PrMn2CoAl2 (Pmma)

The starting structure is that of CeCoAl4 (Pmma), with Ce replaced by Pr, and the Al on one of its sites replaced by Mn.

VASP relaxed the atoms and the lattice in PBE, with PBE PAW potentials (Al, Mn_pv, Co, Pr_3), a 520 eV cutoff, Gaussian smearing of 0.1 eV and 4×7×4 k-points along the computed cell's own vectors. The spins are collinear and spin–orbit coupling is left out, so no moment has an orbital part. An atom's moment is the part within a sphere round it, so the atoms' moments needn't add up to the cell's. In a test, such moments on V to Ni lay typically 0.2 to 0.4 μB from measured ordered moments. In a test, a search of spin orders like the one below ended with antiparallel spins for three in four known antiferromagnets, and with parallel ones for seven in eight ferromagnets.

Computing times, on virtual CPUs of a shared server
Method | k-points | Work | Runs | Total CPU time
PBE (VASP) | 4×7×4 | 1 cell of 12 atoms, relaxed | 7 | 4.1 h
A total includes any relaxation, mostly from another method's geometry, and further runs for band edges, spin states, other properties or references, whose cells and meshes can differ.

The 4f electrons of Pr are frozen in the core, as in Pr³⁺, so no computed moment includes theirs. By Hund's rules the free ion has 3.2 μB, from spin and orbit together, and a crystal's field can lower that. The PBE formation energy is against the pure elements, each relaxed by the same method, and has no fitted corrections. In a test on known compounds, such values lay typically 0.05 eV per atom from measured enthalpies, and over 0.18 in one case of ten. It doesn't show whether the crystal is stable against other compounds.

The crystal is orthorhombic (Pmma). Its 12-atom cell in POSCAR format:
PrMn2CoAl2
1.0
7.63 0 0
0 3.9913 0
0 0 7.0345
Al Mn Co Pr
4 4 2 2
Direct
0.5 0 0
0 0 0
0.75 0.5 0.0492
0.25 0.5 0.9508
0.0646 0.5 0.2648
0.9354 0.5 0.7352
0.4354 0.5 0.2648
0.5646 0.5 0.7352
0.25 0 0.1942
0.75 0 0.8058
0.25 0 0.5908
0.75 0 0.4092

Spin moments in μB, without the 4f electrons of Pr, in the same order of atoms:
PBE: −0.04 −0.04 −0.06 −0.06 3.36 3.36 3.36 3.36 0.90 0.90 −0.08 −0.08

Property | Method and value
Net spin moment of the 12-atom cell, without the 4f electrons of Pr | PBE gives 15.20 μB
Formation energy | PBE gives −0.128 eV/atom
Volume | PBE gives 17.85 Å³ per atom

In PBE the state given has parallel spins, and no gap or one of under 0.1 eV. Its spins started with sizes of 4 μB on Mn and 2.5 μB on Co. The crystal was first relaxed from a start with parallel spins, and two other patterns of signs were then tried at that geometry. The first state is the one given. The nearest other had antiparallel spins that cancel, and lay within 1 meV per atom of Co or Mn of it, above or below. So small a difference leaves the true order open. The relaxation kept the symmetry of the atoms and their starting spins. Any distortions of under 0.02 Å were then averaged out.